Relaxed structures: TaNbN2

Superlattices of TaNbN2 and TaNbC2 were built with (100) interfaces. Each has n planes of N and then n of C, and n was varied. Indices refer to the conventional cell of the ordered crystal (Pmm2). On the hexagonal axes of the simpler crystal in which Nb and Ta aren't told apart, (100) is of the type {0001}. Each stands free: its atoms and lattice relaxed, so the two kinds of layer share one in-plane lattice. The two pure crystals are given unstrained, in the same structure.

TaNbN2 (Pmm2), relaxed in r2SCAN (VASP):
{"group": "Pmm2", "cell": {"a": 2.883, "b": 2.947, "c": 5.104}, "sites": [["N", "1a", 0, 0, 0.3293], ["N", "1b", 0, 0.5, 0.8374], ["Nb", "1c", 0.5, 0, 0.6677], ["Ta", "1d", 0.5, 0.5, 0.1657]]}

TaNbCN (Pmm2), 1 + 1 superlattice, relaxed in r2SCAN (VASP):
{"group": "Pmm2", "cell": {"a": 2.999, "b": 5.731, "c": 5.196}, "sites": [["C", "1a", 0, 0, 0.3308], ["C", "1c", 0.5, 0, 0.8359], ["N", "1b", 0, 0.5, 0.3293], ["N", "1d", 0.5, 0.5, 0.8374], ["Nb", "2g", 0, 0.2471, 0.6672], ["Ta", "2h", 0.5, 0.2467, 0.1661]]}

TaNbCN (Pmm2), 1 + 1 superlattice, relaxed in PBEsol (VASP):
{"group": "Pmm2", "cell": {"a": 2.979, "b": 5.702, "c": 5.159}, "sites": [["C", "1a", 0, 0, 0.3316], ["C", "1c", 0.5, 0, 0.835], ["N", "1b", 0, 0.5, 0.33], ["N", "1d", 0.5, 0.5, 0.8365], ["Nb", "2g", 0, 0.2481, 0.6671], ["Ta", "2h", 0.5, 0.2476, 0.1663]]}

TaNbCN (Pmm2), 2 + 2 superlattice, relaxed in r2SCAN (VASP):
{"group": "Pmm2", "cell": {"a": 3.0, "b": 11.471, "c": 5.197}, "sites": [["C", "2g", 0, 0.128, 0.3311], ["C", "2h", 0.5, 0.1283, 0.8353], ["N", "2g", 0, 0.3787, 0.3288], ["N", "2h", 0.5, 0.3786, 0.838], ["Nb", "1a", 0, 0, 0.6668], ["Nb", "1b", 0, 0.5, 0.668], ["Nb", "2g", 0, 0.249, 0.6673], ["Ta", "1c", 0.5, 0, 0.1663], ["Ta", "1d", 0.5, 0.5, 0.1656], ["Ta", "2h", 0.5, 0.2481, 0.1662]]}

TaNbCN (Pmm2), 2 + 2 superlattice, relaxed in PBEsol (VASP):
{"group": "Pmm2", "cell": {"a": 2.979, "b": 11.415, "c": 5.16}, "sites": [["C", "2g", 0, 0.1279, 0.3319], ["C", "2h", 0.5, 0.1282, 0.8345], ["N", "2g", 0, 0.3786, 0.3297], ["N", "2h", 0.5, 0.3786, 0.8371], ["Nb", "1a", 0, 0, 0.6667], ["Nb", "1b", 0, 0.5, 0.6678], ["Nb", "2g", 0, 0.2495, 0.6672], ["Ta", "1c", 0.5, 0, 0.1664], ["Ta", "1d", 0.5, 0.5, 0.1659], ["Ta", "2h", 0.5, 0.2488, 0.1663]]}

TaNbC2 (Pmm2), relaxed in r2SCAN (VASP):
{"group": "Pmm2", "cell": {"a": 2.864, "b": 3.054, "c": 5.293}, "sites": [["C", "1a", 0, 0, 0.3306], ["C", "1b", 0, 0.5, 0.8361], ["Nb", "1c", 0.5, 0, 0.6672], ["Ta", "1d", 0.5, 0.5, 0.1661]]}
